Relaxed structures: SbSe2

Biaxial strain was applied to SbSe2 in the (001) plane. Positive strain is tensile. The atoms and the rest of the lattice relaxed, so that the only stress is the imposed one.

SbSe2 (C2/m), relaxed in HSE06+D3 (VASP):
{"group": "C2/m", "cell": {"a": 11.322, "b": 4.023, "c": 8.024, "beta": 110.84}, "sites": [["Sb", "4i", 0.1063, 0, 0.3246], ["Se", "4i", 0.1106, 0.5, 0.0754], ["Se", "4i", 0.1532, 0.5, 0.5983]]}

SbSe2 (C2/m), relaxed in rev-vdW-DF2 (Quantum ESPRESSO):
{"group": "C2/m", "cell": {"a": 11.17, "b": 4.052, "c": 7.953, "beta": 108.5}, "sites": [["Sb", "4i", 0.1041, 0, 0.3281], ["Se", "4i", 0.1124, 0.5, 0.0737], ["Se", "4i", 0.1511, 0.5, 0.6078]]}

SbSe2 (C2/m), +1% biaxial strain in the (001) plane, relaxed in HSE06+D3 (VASP):
{"group": "C2/m", "cell": {"a": 11.437, "b": 4.063, "c": 7.999, "beta": 111.24}, "sites": [["Sb", "4i", 0.1078, 0, 0.3243], ["Se", "4i", 0.1099, 0.5, 0.075], ["Se", "4i", 0.1539, 0.5, 0.5977]]}

SbSe2 (C2/m), +1% biaxial strain in the (001) plane, relaxed in rev-vdW-DF2 (Quantum ESPRESSO):
{"group": "C2/m", "cell": {"a": 11.281, "b": 4.093, "c": 7.937, "beta": 109.04}, "sites": [["Sb", "4i", 0.1053, 0, 0.3279], ["Se", "4i", 0.1118, 0.5, 0.0737], ["Se", "4i", 0.1518, 0.5, 0.6068]]}

SbSe2 (C2/m), +1% biaxial strain in the (001) plane, relaxed in r2SCAN+D3(BJ) (VASP):
{"group": "C2/m", "cell": {"a": 11.37, "b": 4.068, "c": 7.921, "beta": 110.1}, "sites": [["Sb", "4i", 0.1064, 0, 0.3264], ["Se", "4i", 0.1104, 0.5, 0.0733], ["Se", "4i", 0.1543, 0.5, 0.6035]]}

SbSe2 (C2/m), +2% biaxial strain in the (001) plane, relaxed in HSE06+D3 (VASP):
{"group": "C2/m", "cell": {"a": 11.552, "b": 4.103, "c": 7.989, "beta": 111.77}, "sites": [["Sb", "4i", 0.1091, 0, 0.3236], ["Se", "4i", 0.1094, 0.5, 0.0746], ["Se", "4i", 0.1544, 0.5, 0.5963]]}

SbSe2 (C2/m), +2% biaxial strain in the (001) plane, relaxed in rev-vdW-DF2 (Quantum ESPRESSO):
{"group": "C2/m", "cell": {"a": 11.393, "b": 4.133, "c": 7.92, "beta": 109.58}, "sites": [["Sb", "4i", 0.1066, 0, 0.3276], ["Se", "4i", 0.1113, 0.5, 0.0737], ["Se", "4i", 0.1525, 0.5, 0.606]]}

SbSe2 (C2/m), +2% biaxial strain in the (001) plane, relaxed in r2SCAN+D3(BJ) (VASP):
{"group": "C2/m", "cell": {"a": 11.484, "b": 4.108, "c": 7.905, "beta": 110.6}, "sites": [["Sb", "4i", 0.1076, 0, 0.3261], ["Se", "4i", 0.1098, 0.5, 0.0732], ["Se", "4i", 0.155, 0.5, 0.6027]]}

SbSe2 (C2/m), +3% biaxial strain in the (001) plane, relaxed in HSE06+D3 (VASP):
{"group": "C2/m", "cell": {"a": 11.667, "b": 4.144, "c": 7.985, "beta": 112.35}, "sites": [["Sb", "4i", 0.1104, 0, 0.3228], ["Se", "4i", 0.1089, 0.5, 0.0742], ["Se", "4i", 0.1548, 0.5, 0.5946]]}

SbSe2 (C2/m), +3% biaxial strain in the (001) plane, relaxed in rev-vdW-DF2 (Quantum ESPRESSO):
{"group": "C2/m", "cell": {"a": 11.505, "b": 4.174, "c": 7.904, "beta": 110.12}, "sites": [["Sb", "4i", 0.1079, 0, 0.3271], ["Se", "4i", 0.1107, 0.5, 0.0735], ["Se", "4i", 0.1532, 0.5, 0.605]]}

SbSe2 (C2/m), +3% biaxial strain in the (001) plane, relaxed in r2SCAN+D3(BJ) (VASP):
{"group": "C2/m", "cell": {"a": 11.597, "b": 4.148, "c": 7.889, "beta": 111.1}, "sites": [["Sb", "4i", 0.1089, 0, 0.3257], ["Se", "4i", 0.1092, 0.5, 0.073], ["Se", "4i", 0.1557, 0.5, 0.6018]]}

SbSe2 (C2/m), +3% biaxial strain in the (001) plane, other dimensions held, relaxed in HSE06+D3 (VASP):
{"group": "C2/m", "cell": {"a": 11.663, "b": 4.144, "c": 8.053, "beta": 111.36}, "sites": [["Sb", "4i", 0.111, 0, 0.3258], ["Se", "4i", 0.1078, 0.5, 0.0764], ["Se", "4i", 0.1555, 0.5, 0.5961]]}

SbSe2 (C2/m), +3% biaxial strain in the (001) plane, other dimensions held, relaxed in rev-vdW-DF2 (Quantum ESPRESSO):
{"group": "C2/m", "cell": {"a": 11.504, "b": 4.174, "c": 7.976, "beta": 108.98}, "sites": [["Sb", "4i", 0.1088, 0, 0.33], ["Se", "4i", 0.1095, 0.5, 0.0749], ["Se", "4i", 0.1534, 0.5, 0.6061]]}

SbSe2 (C2/m), +3% biaxial strain in the (001) plane, other dimensions held, relaxed in r2SCAN+D3(BJ) (VASP):
{"group": "C2/m", "cell": {"a": 11.595, "b": 4.148, "c": 7.964, "beta": 110.14}, "sites": [["Sb", "4i", 0.1096, 0, 0.3284], ["Se", "4i", 0.1082, 0.5, 0.0748], ["Se", "4i", 0.1561, 0.5, 0.6028]]}
